Relaxed structures: Ta2NbGe6

In Ta2NbGe6, one Ge atom in 24 (next to 5 Ge, 3 Nb and 2 Ta) was replaced by Al or As. All runs used one cell of 36 atoms, in which the atoms and the lattice relaxed.

Ta2NbGe6 (C222), relaxed in PBE (GPAW):
{"group": "C222", "cell": {"a": 5.001, "b": 8.666, "c": 6.81}, "sites": [["Ge", "4g", 0, 0.1645, 0], ["Ge", "8l", 0.2468, 0.0816, 0.6673], ["Nb", "2b", 0, 0.5, 0], ["Ta", "4k", 0.25, 0.25, 0.3346]]}

Al substituting for Ge (next to 5 Ge, 3 Nb and 2 Ta) in Ta2NbGe6 (C222), 1 in 24, relaxed in PBE (GPAW):
36
Lattice="-4.9968 0 -6.8261 4.9864 0 -6.8183 -4.9916 -8.6586 -0.0039" pbc="T T T"
Ge -6.225 -7.96 -11.379
Ta -3.752 -6.499 -11.364
Ge -1.266 -5.024 -11.359
Ge -3.729 -3.637 -11.386
Ta -1.257 -2.162 -11.369
Ta -3.773 -2.157 -9.161
Ge -3.774 -7.96 -9.096
Ta -6.247 -6.499 -9.111
Ta -1.26 -6.495 -9.111
Ge -3.73 -5.029 -9.088
Ge -1.3 -3.606 -9.064
Ta 1.242 -2.162 -9.097
Ge -1.256 -0.718 -9.091
Nb -2.501 -8.653 -6.824
Nb -7.493 -8.623 -6.828
Ge -4.991 -7.238 -6.826
Ge -0.011 -7.238 -6.823
Ge -7.493 -5.753 -6.828
Ge -2.501 -5.717 -6.824
Nb -5.014 -4.344 -6.819
Nb 0.012 -4.344 -6.829
Al -2.501 -2.912 -6.824
Ge 2.491 -2.893 -6.82
Ge -4.943 -1.46 -6.83
Ge -0.059 -1.46 -6.819
Ge -6.224 -7.953 -4.553
Ge -1.272 -5.029 -4.56
Ge -3.702 -3.606 -4.584
Ge -3.746 -0.718 -4.558
Ge 1.22 -0.699 -4.575
Ta -3.742 -6.495 -4.537
Ta -1.229 -2.157 -4.488
Ge -3.764 -7.953 -2.277
Ge -3.736 -5.024 -2.29
Ge -1.274 -3.637 -2.262
Ge -1.225 -0.699 -2.247

Al substituting for Ge (next to 5 Ge, 3 Nb and 2 Ta) in Ta2NbGe6 (C222), 1 in 24, relaxed in r2SCAN (VASP):
36
Lattice="-4.9775 0 -6.7816 4.9669 0 -6.7738 -4.9722 -8.6209 -0.0039" pbc="T T T"
Ge -6.194 -7.927 -11.301
Ta -3.738 -6.471 -11.288
Ge -1.27 -4.999 -11.279
Ge -3.707 -3.623 -11.308
Ta -1.255 -2.152 -11.296
Ge 1.228 -0.714 -11.297
Ta -6.222 -6.471 -9.053
Ta -1.255 -6.466 -9.052
Ta -3.759 -2.146 -9.104
Ge -3.767 -7.927 -9.04
Ge -3.708 -5.004 -9.031
Ge -1.303 -3.59 -9.008
Ta 1.239 -2.152 -9.037
Ge -1.244 -0.714 -9.036
Nb -7.464 -8.586 -6.784
Nb -2.491 -8.616 -6.78
Ge -4.972 -7.211 -6.782
Ge -0.011 -7.211 -6.778
Ge -7.464 -5.725 -6.784
Ge -2.491 -5.686 -6.78
Nb -4.995 -4.326 -6.774
Nb 0.012 -4.326 -6.785
Al -2.491 -2.905 -6.78
Ge 2.481 -2.885 -6.776
Ge -4.92 -1.453 -6.784
Ge -0.063 -1.453 -6.775
Ge -3.68 -3.59 -4.552
Ge -6.194 -7.92 -4.519
Ta -3.728 -6.466 -4.507
Ge -1.275 -5.004 -4.528
Ta -1.224 -2.146 -4.455
Ge 1.206 -0.693 -4.542
Ge -3.756 -7.92 -2.267
Ge -3.713 -4.999 -2.28
Ge -1.276 -3.623 -2.252
Ge -1.212 -0.693 -2.236

As substituting for Ge (next to 5 Ge, 3 Nb and 2 Ta) in Ta2NbGe6 (C222), 1 in 24, relaxed in PBE (GPAW):
36
Lattice="-4.9985 0 -6.8005 5.0106 0 -6.8094 -5.0045 -8.6744 0.0045" pbc="T T T"
Ge -1.259 -5.052 -11.358
Ge -6.233 -7.961 -11.341
Ta -3.739 -6.502 -11.329
Ge -3.731 -3.621 -11.341
Ta -1.242 -2.166 -11.33
Ge 1.237 -0.7 -11.344
Ge -3.758 -7.961 -9.065
Ta -6.252 -6.502 -9.077
Ta -1.24 -6.503 -9.08
Ge -3.733 -5.047 -9.07
Ge -1.235 -3.642 -9.099
Ta -3.734 -2.17 -9.055
Ta 1.26 -2.166 -9.085
Ge -1.218 -0.7 -9.071
Ge -5.003 -7.246 -6.801
Ge 0.011 -7.246 -6.804
Ge -7.501 -5.765 -6.798
Ge -2.496 -5.802 -6.803
Nb -4.981 -4.324 -6.804
Nb -0.011 -4.324 -6.801
As -2.496 -2.931 -6.803
Ge 2.508 -2.912 -6.807
Ge -5.02 -1.409 -6.799
Ge 0.028 -1.409 -6.807
Nb -2.496 -0.017 -6.803
Nb 2.508 -0.003 -6.807
Ta -1.258 -2.17 -4.55
Ge -6.238 -7.965 -4.538
Ta -3.753 -6.503 -4.526
Ge -1.259 -5.047 -4.536
Ge -3.757 -3.642 -4.507
Ge 1.244 -0.709 -4.532
Ge -3.765 -7.965 -2.259
Ge -1.261 -3.621 -2.264
Ge -1.238 -0.709 -2.273
Ge -3.734 -5.052 -2.247

As substituting for Ge (next to 5 Ge, 3 Nb and 2 Ta) in Ta2NbGe6 (C222), 1 in 24, relaxed in r2SCAN (VASP):
36
Lattice="-4.9797 0 -6.7574 4.9908 0 -6.7656 -4.9853 -8.637 0.0041" pbc="T T T"
Ge -6.202 -7.928 -11.264
Ta -3.725 -6.474 -11.258
Ge -1.261 -5.03 -11.282
Ge -3.71 -3.607 -11.264
Ta -1.237 -2.157 -11.259
Ge 1.224 -0.696 -11.268
Ge -3.752 -7.928 -9.013
Ta -6.228 -6.474 -9.018
Ta -1.235 -6.475 -9.021
Ge -3.713 -5.024 -9.017
Ge -1.238 -3.629 -9.046
Ta -3.721 -2.162 -8.996
Ta 1.254 -2.157 -9.026
Ge -1.207 -0.696 -9.017
Ge -4.984 -7.22 -6.758
Ge 0.01 -7.22 -6.761
Ge -2.487 -5.774 -6.759
Ge -7.472 -5.734 -6.755
Nb -4.963 -4.305 -6.762
Nb -0.011 -4.305 -6.757
As -2.487 -2.922 -6.759
Ge 2.498 -2.904 -6.764
Ge -5.003 -1.396 -6.756
Ge 0.029 -1.396 -6.763
Nb -2.487 -0.015 -6.759
Nb 2.498 -0.003 -6.764
Ge -6.206 -7.932 -4.504
Ta -3.739 -6.475 -4.498
Ge -1.262 -5.024 -4.502
Ge -3.736 -3.629 -4.473
Ta -1.253 -2.162 -4.523
Ge 1.232 -0.705 -4.498
Ge -1.264 -3.607 -2.255
Ge -1.226 -0.705 -2.264
Ge -3.759 -7.932 -2.249
Ge -3.713 -5.03 -2.237
